Trigonal ZrTiSe2Te2 from first principles

The starting structure is that of ZrTe2 (P-3m1), with 1/2 of the Te replaced by Se and 1/2 of the Zr replaced by Ti in one ordered arrangement.

Structure relaxed by r2SCAN+D3(BJ) in the program VASP. Also run on that structure: the hybrid HSE06+D3(BJ) (VASP) and LDA (GPAW). Relaxed separately: rev-vdW-DF2 (VASP).

Computing times, on virtual CPUs of a shared Intel Xeon server
Method | k-points | One run
r2SCAN+D3(BJ) (VASP) | 13×13×3 | not given
r2SCAN+D3(BJ) (GPAW) | 13×13×3 | 2.2 min on 8 CPUs
rev-vdW-DF2 (VASP) | 13×13×3 | not given
LDA (GPAW) | 13×13×3 | 4.1 min on 2 CPUs
r2SCAN+rVV10 (VASP) | 13×13×3 | not given
TM (VASP) | 13×13×3 | not given
HSE06+D3(BJ) (VASP) | 14×14×4 | not given
PBEsol+DMFT (w2dynamics) | 10×10×4 | not given
One run is the wall time to compute the 6-atom cell from scratch, at fixed geometry with those k-points, plus any analysis of its bands, orbitals and charges, which differs between methods. HSE06+D3(BJ) (VASP) takes its exact exchange from every second k-point along each axis. DMFT's k-points and times are for primitive cells, which can have fewer atoms, and one run covers its bands and all the iterations of its loop.

HSE06+D3(BJ) tends to make a metal's bands too wide and its moments too large, so a GGA is often nearer to measurement. The density of states is a broadened average over interpolated bands, and can be 20% or more from the value at the Fermi level itself.

Property | Method and value
Formation energy (eV/atom) | r2SCAN+D3(BJ) gives −1.177, rev-vdW-DF2 gives −1.021
Volume per atom (Å³) | r2SCAN+D3(BJ) gives 26.46, rev-vdW-DF2 gives 25.97
Density of states at E_F (states/eV per atom) | r2SCAN+D3(BJ) gives 0.27, HSE06+D3(BJ) gives 0.15, rev-vdW-DF2 gives 0.36, LDA gives 0.35

It has no band gap in r2SCAN+D3(BJ). It has none in HSE06+D3(BJ) either. Dynamical mean-field theory (PBEsol+DMFT in w2dynamics; U = 3.7 eV and J = 0.57 eV on Ti d; a static U of 3 eV on Se p and 2 eV on Te p) describes the paramagnet at 600 K. Such results depend on U and J, and some true Mott insulators stay metals. The paramagnet is a Fermi liquid. It has a mass enhancement of 1.1 and no large unscreened d moment.

The crystal is trigonal (P3m1). Its primitive cell in extended XYZ format, in Å:
6
Lattice="3.7741 0 0 -1.887 3.2684 0 0 0 12.8718" pbc="T T T"
Ti 0 0 6.146
Se 1.887 1.089 4.809
Se 0 2.179 1.799
Zr 0 0 0.271
Te 1.887 1.089 11.239
Te 0 2.179 7.916